Relaxed structures: HfTi2Ge2

One point defect at a time was put into HfTi2Ge2: Hf vacancy; C interstitial. The perfect cell has 30 atoms. Its lattice was held, and the atoms relaxed.

HfTi2Ge2 (P4/mbm), relaxed in r2SCAN+SOC:
{"group": "P4/mbm", "cell": {"a": 6.982, "c": 3.461}, "sites": [["Ge", "4g", 0.1305, 0.3695, 0], ["Hf", "2a", 0, 0, 0], ["Ti", "4h", 0.1685, 0.6685, 0.5]]}

A neutral Hf vacancy in HfTi2Ge2 (P4/mbm), 30-atom cell, relaxed in r2SCAN:
{"group": "P4/m", "cell": {"a": 6.987, "c": 10.378}, "sites": [["Ge", "4j", 0.1225, 0.3607, 0], ["Ge", "8l", 0.1298, 0.3681, 0.3311], ["Hf", "1c", 0.5, 0.5, 0], ["Hf", "2g", 0, 0, 0.345], ["Hf", "2h", 0.5, 0.5, 0.3294], ["Ti", "4k", 0.168, 0.6674, 0.5], ["Ti", "8l", 0.1732, 0.664, 0.1649]]}

A neutral Hf vacancy in HfTi2Ge2 (P4/mbm), 30-atom cell, relaxed in PBEsol:
{"group": "P4/m", "cell": {"a": 6.953, "c": 10.227}, "sites": [["Ge", "4j", 0.1215, 0.3594, 0], ["Ge", "8l", 0.1296, 0.3686, 0.3316], ["Hf", "1c", 0.5, 0.5, 0], ["Hf", "2g", 0, 0, 0.3423], ["Hf", "2h", 0.5, 0.5, 0.3305], ["Ti", "4k", 0.1683, 0.6682, 0.5], ["Ti", "8l", 0.1742, 0.6639, 0.1657]]}

A neutral Hf vacancy in HfTi2Ge2 (P4/mbm), 30-atom cell, relaxed in r2SCAN+SOC:
{"group": "P4/m", "cell": {"a": 6.982, "c": 10.384}, "sites": [["Ge", "4j", 0.1225, 0.3606, 0], ["Ge", "8l", 0.1298, 0.3681, 0.331], ["Hf", "1c", 0.5, 0.5, 0], ["Hf", "2g", 0, 0, 0.3452], ["Hf", "2h", 0.5, 0.5, 0.3294], ["Ti", "4k", 0.168, 0.6674, 0.5], ["Ti", "8l", 0.1733, 0.6638, 0.1649]]}

A neutral C interstitial in HfTi2Ge2 (P4/mbm), 30-atom cell, relaxed in r2SCAN:
{"group": "P4/m", "cell": {"a": 6.987, "c": 10.378}, "sites": [["C", "1a", 0, 0, 0], ["Ge", "4k", 0.1293, 0.6314, 0.5], ["Ge", "8l", 0.1324, 0.6258, 0.1706], ["Hf", "1b", 0, 0, 0.5], ["Hf", "1d", 0.5, 0.5, 0.5], ["Hf", "2g", 0, 0, 0.1995], ["Hf", "2h", 0.5, 0.5, 0.1619], ["Ti", "4j", 0.1548, 0.3075, 0], ["Ti", "8l", 0.1718, 0.3348, 0.3351]]}

A neutral C interstitial in HfTi2Ge2 (P4/mbm), 30-atom cell, relaxed in PBEsol:
{"group": "P4/m", "cell": {"a": 6.953, "c": 10.227}, "sites": [["C", "1a", 0, 0, 0], ["Ge", "4k", 0.1289, 0.6314, 0.5], ["Ge", "8l", 0.1324, 0.6259, 0.1704], ["Hf", "1b", 0, 0, 0.5], ["Hf", "1d", 0.5, 0.5, 0.5], ["Hf", "2g", 0, 0, 0.202], ["Hf", "2h", 0.5, 0.5, 0.1617], ["Ti", "4j", 0.1535, 0.3056, 0], ["Ti", "8l", 0.1728, 0.3349, 0.3352]]}

A neutral C interstitial in HfTi2Ge2 (P4/mbm), 30-atom cell, relaxed in r2SCAN+SOC:
{"group": "P4/m", "cell": {"a": 6.982, "c": 10.384}, "sites": [["C", "1a", 0, 0, 0], ["Ge", "4k", 0.1294, 0.6314, 0.5], ["Ge", "8l", 0.1325, 0.6258, 0.1706], ["Hf", "1b", 0, 0, 0.5], ["Hf", "1d", 0.5, 0.5, 0.5], ["Hf", "2g", 0, 0, 0.1994], ["Hf", "2h", 0.5, 0.5, 0.1618], ["Ti", "4j", 0.1548, 0.3073, 0], ["Ti", "8l", 0.1717, 0.3347, 0.335]]}
